In8Bi7P (Imm2)

In8Bi7P was modelled from InSb (P42/mnm) by replacing Sb by Bi, then replacing 12.5% of the Bi by P in an ordered pattern.

VASP relaxed the cell in r2SCAN, with PBE PAW potentials (P, In_d, Bi_d), a 450 eV cutoff, Gaussian smearing of 0.02 eV. A copy was also relaxed with PBEsol (Quantum ESPRESSO) and the machine-learned potential PET-OMat-S.

Computing times, on virtual CPUs of a shared Intel Xeon server
Method | k-points | One run
r2SCAN (VASP) | 4×4×4 | not given
r2SCAN (GPAW) | 4×4×4 | 37 min on 8 CPUs
PBEsol (Quantum ESPRESSO) | 4×4×4 | not given
HSE06 (VASP) | 2×2×2 | not given
PET-OMat-S | n/a | under 1 s on 1 CPU
One run is the wall time to compute the 16-atom cell from scratch, at fixed geometry with those k-points, plus any analysis of its bands, orbitals and charges, which differs between methods.

The formation energy's elemental references include orthorhombic P.

Method | Formation energy (eV/atom) | Volume per atom (Å³)
r2SCAN | −0.023 | 38.83
PBEsol | 0.114 | 38.27
PET-OMat-S | 0.066 | 40.64

It has no band gap in r2SCAN.

At 0 K, PET-OMat-S finds a vibration that is very soft or unstable. Its r2SCAN energy of mixing from InBi and InP in the P42/mnm structure is +31 meV/atom.

The crystal is orthorhombic (Imm2). Its primitive cell in extended XYZ format, in Å:
16
Lattice="8.1204 0.0669 4.7107 0.0669 8.1204 4.7107 -0.0669 -8.1204 4.7107" pbc="T T T"
In 1.465 1.43 9.421
In 1.487 1.242 4.711
In 6.757 6.722 9.421
In 6.878 -1.42 9.421
In 2.509 -2.509 6.876
In 2.576 5.611 7.256
In 5.436 -5.436 7.058
In 5.503 2.684 7.074
P 1.443 -1.443 4.711
Bi 1.547 6.64 4.711
Bi 6.696 1.491 9.421
Bi 6.659 1.529 4.711
Bi 5.489 -2.513 7.073
Bi 5.556 5.607 7.059
Bi 2.513 -5.489 7.073
Bi 2.58 2.631 7.059